Orthorhombic RuMnO4 from first principles

The starting structure is that of RuO2 (P4_2/mnm), with 1/2 of the Ru replaced by Mn in one ordered arrangement.

Method
We optimised the atoms and lattice with plane-wave PBEsol in VASP, keeping the symmetry. We then ran r2SCAN (VASP) on the result. For comparison we relaxed it with the machine-learned potential SevenNet-l3i5.

Computing times, on virtual CPUs of a shared server
Method | k-points | One run
PBEsol (VASP) | 10×5×5 | 4.4 min on 8 CPUs
r2SCAN (VASP) | 10×5×5 | 8.6 min on 16 CPUs
SevenNet-l3i5 | n/a | 1.2 s on 1 CPU
One run is the wall time to compute the 12-atom cell from scratch, at fixed geometry with those k-points, plus any analysis of its bands, orbitals and charges, which differs between methods.

PBEsol often misses the gap of magnetic compounds like this one. The formation energy's elemental references include antiferromagnetic fcc Mn. Bulk RuMnO4 was computed with one antiparallel order, which can lower its symmetry. At its relaxed geometry under PBEsol, the parallel order ends about 20 meV per magnetic atom higher, and no other order was tried.

Structure
The crystal is orthorhombic (Pmmm). Its primitive cell in POSCAR format:
RuMnO4
1.0
2.9746 0 0
0 0 -6.2806
0 6.2626 0
O Mn Ru
8 2 2
Direct
0.5 0.3026 0.5
0.5 0.6974 0.5
0 0 0.2998
0 0 0.7002
0.5 0.805 0
0.5 0.195 0
0 0.5 0.8087
0 0.5 0.1913
0 0 0
0.5 0.5 0
0.5 0 0.5
0 0.5 0.5

Properties
Property | Method and value
Formation energy (eV/atom) | PBEsol gives −1.437
Spin moment per atom (μB) | PBEsol gives 0.01, r2SCAN gives 0.02
Volume per atom (Å³) | PBEsol gives 9.75, SevenNet-l3i5 gives 10.39
Bulk modulus (GPa) | SevenNet-l3i5 gives 165

It has no band gap in PBEsol, and the states at the Fermi level are mainly Ru d and Mn d.

Stability
At 0 K, SevenNet-l3i5 finds no imaginary vibration in a supercell of 24 atoms.